Relaxed structures: ScRu2Bi

Films of ScRu2Bi with (110) faces were cut to different thicknesses. Each has the bulk's composition, and bare surfaces. The in-plane lattice was held at the bulk's, and all atoms relaxed.

ScRu2Bi (Fm-3m), relaxed in PBEsol:
{"group": "Fm-3m", "cell": {"a": 6.427}, "sites": [["Bi", "4b", 0, 0, 0.5], ["Ru", "8c", 0.25, 0.25, 0.25], ["Sc", "4a", 0, 0, 0]]}

The (110) surface of ScRu2Bi (Fm-3m), 4.5 Å film, relaxed in r2SCAN:
8
Lattice="4.5719 0 0 0 6.4656 0 0 0 15.2733" pbc="T T F"
Bi 2.286 0 6.048
Sc 2.286 3.233 6.313
Ru 0 1.439 6.96
Ru 0 5.026 6.96
Ru 2.286 1.794 8.313
Ru 2.286 4.672 8.313
Sc 0 0 8.961
Bi 0 3.233 9.226

The (110) surface of ScRu2Bi (Fm-3m), 4.5 Å film, relaxed in PBEsol:
8
Lattice="4.5443 0 0 0 6.4265 0 0 0 15.2733" pbc="T T F"
Bi 2.272 0 6.063
Sc 2.272 3.213 6.305
Ru 0 1.431 6.954
Ru 0 4.995 6.954
Ru 2.272 1.782 8.319
Ru 2.272 4.644 8.319
Sc 0 0 8.969
Bi 0 3.213 9.21

The (110) surface of ScRu2Bi (Fm-3m), 6.8 Å film, relaxed in r2SCAN:
12
Lattice="4.5719 0 0 0 6.4656 0 0 0 17.5465" pbc="T T F"
Bi 2.286 0 6.322
Sc 2.286 3.233 6.522
Ru 0 1.55 6.655
Ru 0 4.916 6.655
Sc 0 0 8.773
Ru 2.286 1.621 8.773
Bi 0 3.233 8.773
Ru 2.286 4.845 8.773
Ru 0 1.55 10.892
Ru 0 4.916 10.892
Sc 2.286 3.233 11.025
Bi 2.286 0 11.225

The (110) surface of ScRu2Bi (Fm-3m), 6.8 Å film, relaxed in PBEsol:
12
Lattice="4.5443 0 0 0 6.4265 0 0 0 17.5465" pbc="T T F"
Bi 2.272 0 6.339
Sc 2.272 3.213 6.522
Ru 0 1.536 6.669
Ru 0 4.891 6.669
Sc 0 0 8.773
Ru 2.272 1.612 8.773
Bi 0 3.213 8.773
Ru 2.272 4.815 8.773
Ru 0 1.536 10.878
Ru 0 4.891 10.878
Sc 2.272 3.213 11.024
Bi 2.272 0 11.207

The (110) surface of ScRu2Bi (Fm-3m), 9.1 Å film, relaxed in r2SCAN:
16
Lattice="4.5719 0 0 0 6.4656 0 0 0 19.8198" pbc="T T F"
Bi 2.286 0 6.291
Sc 2.286 3.233 6.492
Ru 0 1.545 6.668
Ru 0 4.921 6.668
Ru 2.286 1.618 8.714
Ru 2.286 4.847 8.714
Sc 0 0 8.791
Bi 0 3.233 8.799
Bi 2.286 0 11.021
Sc 2.286 3.233 11.028
Ru 0 1.615 11.106
Ru 0 4.851 11.106
Ru 2.286 1.688 13.152
Ru 2.286 4.778 13.152
Sc 0 0 13.328
Bi 0 3.233 13.529

The (110) surface of ScRu2Bi (Fm-3m), 9.1 Å film, relaxed in PBEsol:
16
Lattice="4.5443 0 0 0 6.4265 0 0 0 19.8198" pbc="T T F"
Bi 2.272 0 6.308
Sc 2.272 3.213 6.494
Ru 0 1.533 6.693
Ru 0 4.893 6.693
Ru 2.272 1.61 8.711
Ru 2.272 4.817 8.711
Sc 0 0 8.805
Bi 0 3.213 8.816
Bi 2.272 0 11.004
Sc 2.272 3.213 11.015
Ru 0 1.603 11.109
Ru 0 4.823 11.109
Ru 2.272 1.68 13.127
Ru 2.272 4.747 13.127
Sc 0 0 13.326
Bi 0 3.213 13.512
